NaCrHfO4 (Pmc21)

The starting structure is that of NaScHfO4 (Pmc21), with Sc replaced by Cr.

VASP relaxed the atoms and the lattice in PBE+U, with PBE PAW potentials (O, Na_pv, Cr_pv, Hf_pv), a 520 eV cutoff, Gaussian smearing of 0.05 eV, U = 3.7 eV on Cr d and 7×2×3 k-points along the computed cell's own vectors. r2SCAN was run once at that geometry, with no U, from the same starting spins. Its potential for Cr has the 3p shell in the core. The spins are collinear and spin–orbit coupling is left out, so no moment has an orbital part. An atom's moment is the part within a sphere round it, so the atoms' moments needn't add up to the cell's. In a test, such moments on V to Ni lay typically 0.2 to 0.4 μB from measured ordered moments. In a test, a search of spin orders like the one below ended with antiparallel spins for three in four known antiferromagnets, and with parallel ones for seven in eight ferromagnets.

Computing times, on virtual CPUs of a shared Intel Xeon server
Method | k-points | Work | Runs | Total CPU time
PBE+U (VASP) | 7×2×3 | 1 cell of 28 atoms, relaxed | 4 | 3.1 h
r2SCAN (VASP) | 7×2×3 | 1 cell of 28 atoms, fixed geometry | 1 | 82 min
A total includes any relaxation, mostly from another method's geometry, and further runs for band edges, spin states, other properties or references, whose cells and meshes can differ.

The PBE+U formation energy is against the pure elements, each relaxed by the same method but with no U on Cr. It includes the fitted corrections of Wang et al. (2021) that the Materials Project uses: −0.687 eV for each O and −1.999 eV for each Cr. In a test on known compounds, such values lay typically 0.05 eV per atom from measured enthalpies, and over 0.18 in one case of ten. It doesn't show whether the crystal is stable against other compounds.

Net spin moment of the 28-atom cell: PBE+U gives 12.00 μB, r2SCAN gives 11.99 μB
Formation energy: PBE+U gives −2.976 eV/atom
Volume: PBE+U gives 11.57 Å³ per atom

In PBE+U the state given has parallel spins, and a gap at the computed k-points. Its spins started with sizes of 4 μB on Cr. The crystal was first relaxed from a start with parallel spins, and two other patterns of signs were then tried at that geometry. The first state is the one given. The nearest other had antiparallel spins that cancel, and lay within 1 meV per atom of Cr of it, above or below. So small a difference leaves the true order open. The relaxation kept the symmetry of the atoms and their starting spins. Any distortions of under 0.02 Å were then averaged out.

The crystal is orthorhombic (Pmc21). Its 28-atom cell in JSON:
{"lattice_angstrom": [[3.1238, 0.0, 0.0], [0.0, 11.0434, 0.0], [0.0, 0.0, 9.3938]], "species": ["O", "O", "O", "O", "O", "O", "O", "O", "O", "O", "O", "O", "O", "O", "O", "O", "Na", "Na", "Na", "Na", "Cr", "Cr", "Cr", "Cr", "Hf", "Hf", "Hf", "Hf"], "fractional": [[0.5, 0.4056, 0.2066], [0.5, 0.5944, 0.7066], [0.0, 0.1016, 0.7968], [0.0, 0.8984, 0.2968], [0.5, 0.7267, 0.1144], [0.5, 0.2733, 0.6144], [0.0, 0.7601, 0.8845], [0.0, 0.2399, 0.3845], [0.5, 0.6803, 0.4251], [0.5, 0.3197, 0.9251], [0.0, 0.8282, 0.5736], [0.0, 0.1718, 0.0736], [0.5, 0.9617, 0.0155], [0.5, 0.0383, 0.5155], [0.0, 0.5311, 0.973], [0.0, 0.4689, 0.473], [0.5, 0.103, 0.2584], [0.5, 0.897, 0.7584], [0.0, 0.403, 0.7446], [0.0, 0.597, 0.2446], [0.5, 0.8644, 0.4384], [0.5, 0.1356, 0.9384], [0.5, 0.3568, 0.4197], [0.5, 0.6432, 0.9197], [0.0, 0.6384, 0.5666], [0.0, 0.3616, 0.0666], [0.0, 0.1483, 0.5829], [0.0, 0.8517, 0.0829]]}

Spin moments in μB, in the same order of atoms:
PBE+U: −0.01 −0.01 −0.02 −0.02 −0.01 −0.01 −0.03 −0.03 −0.01 −0.01 −0.03 −0.03 −0.01 −0.01 −0.02 −0.02 0.00 0.00 0.00 0.00 2.96 2.96 2.96 2.96 0.02 0.02 0.02 0.02
r2SCAN: 0.00 0.00 0.00 0.00 0.00 0.00 0.00 0.00 0.00 0.00 −0.01 −0.01 0.00 0.00 0.00 0.00 0.00 0.00 0.00 0.00 2.91 2.91 2.90 2.90 0.02 0.02 0.02 0.02